Ba3SrPb2O8 (Amm2)

Ba3SrPb2O8 was built from Ba2SnO4 (I4/mmm) by replacing 25% of the Ba by Sr in an ordered pattern, then replacing Sn by Pb.

Structure relaxed by HSE06 in the program VASP. Also run on that structure: LAK (VASP). Relaxed separately: r2SCAN (VASP) and the machine-learned potential MACE-MPA-0.

Computing times, on virtual CPUs of a shared Intel Xeon server
Method | k-points | One run
HSE06 (VASP) | 3×3×3 | 12 min on 16 CPUs
r2SCAN (VASP) | 4×5×5 | 3.5 min on 4 CPUs
LAK (VASP) | 4×5×5 | 13 min on 1 CPU
TASK (VASP) | 4×5×5 | 5.3 min on 2 CPUs
DD-PBE0 (VASP) | 3×3×3 | 5.8 min on 16 CPUs
MACE-MPA-0 | n/a | under 1 s on 1 CPU
One run is the wall time to compute the 14-atom cell from scratch, at fixed geometry with those k-points, plus any analysis of its bands, orbitals and charges, which differs between methods. One run of DD-PBE0 (VASP) leaves out the run for its permittivity. Semilocal runs correct the energies, forces and stresses of HSE06 (VASP) for a coarse k-mesh, and a single run's time leaves them out.

A machine-learned potential finds that this structure, once disturbed, distorts and gains at least 15 meV per atom. Spin-orbit coupling is left out of the properties listed below, though the crystal holds Pb. The HSE06 k-mesh is coarse, which can put its gap about 0.05 eV off.

The crystal is orthorhombic (Amm2). Its primitive cell in extended XYZ format, in Å:
14
Lattice="-4.2984 4.2984 0 -4.2979 -4.2979 0 2.1489 2.1489 6.5247" pbc="T T T"
O -2.184 4.301 6.488
O -2.115 -0.002 6.488
O 0.002 2.115 6.488
O -4.301 2.184 6.488
O 0 0 2.187
O -4.298 0 2.112
O -2.149 2.149 4.389
O -2.149 -2.149 4.41
Pb 0 0 0.02
Pb -2.149 2.149 6.512
Sr 0 0 4.697
Ba -4.298 0 4.631
Ba -2.149 2.149 1.902
Ba -2.149 -2.149 1.909

Pb has 6 O at 2.12 to 2.17 Å.

Property | Method and value
Band gap (eV) | HSE06 gives 2.57, r2SCAN gives 1.75, LAK gives 2.00
Formation energy (eV/atom) | HSE06 gives −2.038, r2SCAN gives −2.245, MACE-MPA-0 gives −2.111
Volume per atom (Å³) | HSE06 gives 17.22, r2SCAN gives 17.42, MACE-MPA-0 gives 18.02
Harmonic-mean electron mass (m_e) | r2SCAN gives 0.446

In HSE06 the valence edge is mainly O p; the conduction edge is mainly O p and Pb s.

At 0 K, MACE-MPA-0 finds it unstable, with imaginary vibration at the zone centre (down to 108i cm⁻¹).